Cubic Ba3Mg5Ge4 from first principles

Ba3Mg5Ge4 was built from Mg2Ge (Fm-3m) by replacing 37.5% of the Mg by Ba in an ordered pattern.

Method
We optimised the atoms and lattice with plane-wave r2SCAN in VASP, keeping the symmetry. For comparison we relaxed it with PBEsol (VASP), the machine-learned potential PET-OMAD-S and LDA (GPAW).

Computing times, on virtual CPUs of a shared Intel Xeon server
Method | k-points | One run
r2SCAN (VASP) | 5×5×5 | not given
PBEsol (VASP) | 5×5×5 | not given
LDA (GPAW) | 5×5×5 | 1.8 min on 2 CPUs
HSE06 (VASP) | 3×3×3 | not given
PET-OMAD-S | n/a | under 1 s on 1 CPU
One run is the wall time to compute the 12-atom cell from scratch, at fixed geometry with those k-points, plus any analysis of its bands, orbitals and charges, which differs between methods.

A machine-learned potential finds that this structure, once disturbed, distorts and gains at least 52 meV per atom.

Structure
The crystal is cubic (P-43m). Its primitive cell in POSCAR format:
Ba3Mg5Ge4
1.0
0 0 7.1142
7.1142 0 0
0 7.1142 0
Ba Mg Ge
3 5 4
Direct
0.25 0.25 0.25
0.25 0.75 0.75
0.75 0.25 0.75
0.75 0.75 0.25
0.75 0.75 0.75
0.75 0.25 0.25
0.25 0.75 0.25
0.25 0.25 0.75
0.9801 0.9801 0.0199
0.9801 0.5199 0.4801
0.5199 0.9801 0.4801
0.5199 0.5199 0.0199

Properties
Formation energy (eV/atom): r2SCAN gives −0.313, PBEsol gives −0.285, PET-OMAD-S gives −0.280, LDA gives −0.288
Volume per atom (Å³): r2SCAN gives 30.01, PBEsol gives 29.14, PET-OMAD-S gives 29.30, LDA gives 28.32

It has no band gap in r2SCAN.

Stability
At 0 K, PBEsol finds a vibration that is very soft or unstable.